Relaxed structures: Bi3Te2Se2

Films of Bi3Te2Se2 with (110) faces were cut to different thicknesses. Each has the bulk's composition, and bare surfaces. Indices refer to the conventional cell of the ordered crystal (C2/m). The in-plane lattice was held at the bulk's, and all atoms relaxed.

The (110) surface of Bi3Te2Se2 (C2/m), 4.2 Å film, relaxed in r2SCAN:
7
Lattice="7.612 -0.018 0 -0.5671 7.4941 0 0 0 16.0871" pbc="T T F"
Se 0.376 6.36 6.696
Bi 5.56 4.932 7.209
Te 2.73 2.888 7.729
Bi -0.003 1.319 8.044
Te 4.309 7.227 8.358
Bi 1.478 5.183 8.878
Se 6.663 3.755 9.392

The (110) surface of Bi3Te2Se2 (C2/m), 4.2 Å film, relaxed in PBEsol:
7
Lattice="7.4032 -0.0001 0 -0.5343 7.3384 0 0 0 16.0871" pbc="T T F"
Se 0.404 6.219 6.665
Bi 5.383 4.746 7.193
Te 2.754 2.785 7.884
Bi 0 1.292 8.044
Te 4.115 7.138 8.203
Bi 1.485 5.177 8.894
Se 6.465 3.703 9.422

The (110) surface of Bi3Te2Se2 (C2/m), 12.5 Å film, relaxed in r2SCAN:
21
Lattice="7.612 -0.018 0 -0.5671 7.4941 0 0 0 24.4053" pbc="T T F"
Se 0.377 6.497 6.654
Bi 5.727 4.987 7.029
Te 2.611 2.833 7.5
Bi 0.127 1.361 8.003
Te 4.228 6.967 8.48
Bi 1.603 5.13 9.029
Se 6.663 3.818 9.521
Se 0.754 0.308 10.549
Bi 5.399 6.143 11.22
Te 2.823 4.245 11.796
Bi -0.006 2.639 12.203
Te 4.776 1.015 12.609
Bi 1.634 6.611 13.185
Se 6.846 4.951 13.856
Se 0.936 1.442 14.884
Bi 5.996 0.13 15.377
Te 2.805 5.787 15.925
Bi -0.14 3.917 16.402
Te 4.989 2.427 16.905
Bi 1.872 0.273 17.377
Se 6.655 6.257 17.751

The (110) surface of Bi3Te2Se2 (C2/m), 12.5 Å film, relaxed in PBEsol:
21
Lattice="7.4032 -0.0001 0 -0.5343 7.3384 0 0 0 24.4053" pbc="T T F"
Se 0.34 6.256 6.676
Bi 5.42 4.756 7.123
Te 2.682 2.753 7.587
Bi 0.122 1.253 8.011
Te 4.109 6.936 8.494
Bi 1.571 5.038 9.045
Se 6.438 3.699 9.559
Se 0.804 0.267 10.585
Bi 5.272 6.029 11.212
Te 2.783 4.102 11.798
Bi 0 2.584 12.203
Te 4.62 1.067 12.607
Bi 1.597 6.478 13.193
Se 6.599 4.901 13.82
Se 0.965 1.47 14.847
Bi 5.832 0.131 15.36
Te 2.76 5.571 15.911
Bi -0.122 3.916 16.395
Te 4.721 2.415 16.819
Bi 1.983 0.413 17.282
Se 6.529 6.251 17.729
